Computed properties of Pb2TiSe2S2 (Fmm2)

Pb2TiSe2S2 was built from Cd2SnSe4 (I-42m) by replacing 50% of the Se by S in an ordered pattern, then replacing Sn by Ti, then replacing Cd by Pb.

Method
Our DFT code relaxed the cell in r2SCAN, with our DFT code's soft PAW datasets, plane waves to 500 eV, Gaussian smearing of 0.1 eV. A copy was also relaxed with the hybrid HSE06 (our DFT code) and PBEsol (our DFT code).

Computing times, on virtual CPUs of a shared AMD EPYC server
Method | k-points | One run
r2SCAN (our DFT code) | 9×9×9 | 4 min on 1 CPU
PBEsol (our DFT code) | 9×9×9 | 2.8 min on 1 CPU
r2SCAN+rVV10 (VASP) | 9×9×9 | not given
mTASK (VASP) | 9×9×9 | not given
HSE06 (our DFT code) | 9×9×9 | 77 s on 16 CPUs
HISS (our DFT code) | 9×9×9 | 95 s on 16 CPUs
PBEsol+DMFT (w2dynamics) | 6×6×6 | not given
One run is the wall time to compute the 7-atom cell from scratch, at fixed geometry with those k-points, plus any analysis of its bands, orbitals and charges, which differs between methods. DMFT's k-points and times are for primitive cells, which can have fewer atoms, and one run covers its bands and all the iterations of its loop.

An atom moved by 0.8 Å as the cell relaxed, so its bonds may not be those that it was built with. The cell's proportions changed by 76% as it relaxed. Spin-orbit coupling is left out of the properties listed below, though the crystal holds Pb. The formation energy's elemental references include the S8 molecule.

Structure
Orthorhombic, Fmm2 (No. 42), with a = 8.850 Å, b = 11.318 Å, c = 8.537 Å
S 8d (0.201, 0, 0.180)
Se 8c (0, 0.2970, 0.413)
Pb 8b (1/4, 1/4, 0.144)
Ti 4a (0, 0, 0.025)

Properties
Band gap (eV): r2SCAN gives 1.88, HSE06 gives 2.19, PBEsol gives 1.39
Formation energy (eV/atom): r2SCAN gives −0.915, HSE06 gives −0.854, PBEsol gives −0.735
Volume per atom (Å³): r2SCAN gives 30.54, HSE06 gives 30.84, PBEsol gives 29.29
Bulk modulus (GPa): PBEsol gives 32
Harmonic-mean electron mass (m_e): r2SCAN gives 0.315, HSE06 gives 0.294
Harmonic-mean hole mass (m_e): r2SCAN gives 0.54, HSE06 gives 0.37

In r2SCAN the gap is direct; the valence edge is mainly Se p and Pb s; the conduction edge is mainly Pb p. Local-orbital PBEsol in the program CP2K disagrees on the harmonic-mean hole mass, giving 0.85 m_e. Dynamical mean-field theory (PBEsol+DMFT in w2dynamics; U = 3.7 eV and J = 0.57 eV on Ti d; a static U of 3 eV on S p and 3 eV on Se p) describes the paramagnet at 600 K. Such results depend on U and J, and a gap is typically 0.6 eV off. The paramagnet is an insulator, whose states are 14% Ti d just below the gap and 68% just above. It has a gap of about 1.8 eV and no large unscreened d moment.

Stability
At 0 K, r2SCAN finds no imaginary vibration at the zone centre.